Relaxed structures: Nb2WMo2

Films of Nb2WMo2 with (010) faces were cut to different thicknesses. Each has the bulk's composition, and bare surfaces. Indices refer to the conventional cell of the ordered crystal (Fmm2). The in-plane lattice was held at the bulk's, and all atoms relaxed.

The (010) surface of Nb2WMo2 (Fmm2), 4.6 Å film, relaxed in PBE (VASP):
10
Lattice="11.5372 0 0 -0.4463 3.1779 0 0 0 15.2778" pbc="T T F"
Nb 11.288 1.585 6.466
Nb 8.843 2.862 6.454
W 6.866 0.964 6.639
Mo 2.177 0.306 6.674
Mo 4.322 2.227 6.695
Mo 4.545 0.638 8.583
Mo 1.954 1.895 8.604
W 6.643 2.553 8.639
Nb 9.066 1.273 8.824
Nb 11.065 3.174 8.812

The (010) surface of Nb2WMo2 (Fmm2), 6.8 Å film, relaxed in PBE (VASP):
15
Lattice="11.5372 0 0 -0.4463 3.1779 0 0 0 17.5556" pbc="T T F"
Nb -0.128 1.602 6.465
Nb 8.746 2.849 6.462
Mo 2.335 0.328 6.617
W 6.707 0.942 6.611
Mo 4.299 2.224 6.627
Nb 0.038 0.005 8.778
Mo 4.516 0.634 8.778
Nb 9.031 1.268 8.778
Mo 2.062 1.91 8.778
W 6.534 2.538 8.778
Mo 2.335 0.328 10.939
W 6.707 0.942 10.945
Mo 4.299 2.224 10.929
Nb -0.128 1.602 11.09
Nb 8.746 2.849 11.094

The (010) surface of Nb2WMo2 (Fmm2), 9.1 Å film, relaxed in PBE (VASP):
20
Lattice="11.5372 0 0 -0.4463 3.1779 0 0 0 19.8334" pbc="T T F"
Nb -0.099 1.606 6.467
Nb 8.716 2.844 6.461
Mo 2.327 0.327 6.613
W 6.708 0.942 6.613
Mo 4.305 2.225 6.651
Nb 0.054 0.008 8.743
Nb 9.015 1.266 8.743
Mo 4.516 0.634 8.79
Mo 2.082 1.913 8.777
W 6.516 2.535 8.782
Mo 4.293 2.223 11.043
Mo 2.305 0.324 11.057
W 6.739 0.946 11.051
Nb -0.169 1.597 11.09
Nb 8.792 2.855 11.09
Mo 4.528 0.636 13.183
Mo 2.104 1.916 13.221
W 6.485 2.531 13.221
Nb 0.124 0.017 13.366
Nb 8.94 1.255 13.373
